Crystal record: GaAlS3 (R-3)

This crystal was built from GaAlO3 (R-3; itself made from Ga2O3 by substitution) by replacing O by S.

How was it computed?
PBEsol: plane-wave DFT (VASP), gave the structure
HSE06@PBE: hybrid DFT (GPAW), at the PBEsol geometry
SevenNet-l3i5: machine-learned potential, relaxed for itself

Computing times, on virtual CPUs of a shared server
Method | k-points | One run
PBEsol (VASP) | 6×6×6 | not given
HSE06@PBE (GPAW) | 3×3×3 | 2.2 min on 2 CPUs
SevenNet-l3i5 | n/a | under 1 s on 1 CPU
One run is the wall time to compute the 10-atom cell from scratch, at fixed geometry with those k-points, plus any analysis of its bands, orbitals and charges, which differs between methods.

The HSE06@PBE k-mesh misses a band edge, which was reached by a step of 0.25 eV along the PBEsol bands. The formation energy's elemental references include the S8 molecule.

Where are the atoms?
{"space_group": "R-3 (No. 148, hexagonal axes)", "abc_angstrom": [6.074, 6.074, 16.441], "angles": [90, 90, 120], "sites": [["S", "18f", 0.0077, 0.3069, 0.2506], ["Al", "6c", 0, 0, 0.3471], ["Ga", "6c", 0, 0, 0.1425]]}

Al has 6 S at 2.38 to 2.43 Å; Ga has 6 S at 2.37 to 2.56 Å.

What does the calculation predict?
Method | Band gap (eV) | Formation energy (eV/atom) | Volume per atom (Å³) | Bulk modulus (GPa)
PBEsol | 1.63 | −0.834 | 17.51 | 98
HSE06@PBE | 2.56 | n/a | n/a | n/a
SevenNet-l3i5 | n/a | −0.753 | 18.10 | 90

In PBEsol the gap is indirect; the valence edge is mainly S p; the conduction edge is mainly Ga s and S s.

What is known of its stability?
At 0 K, PBEsol finds no imaginary vibration at the zone centre.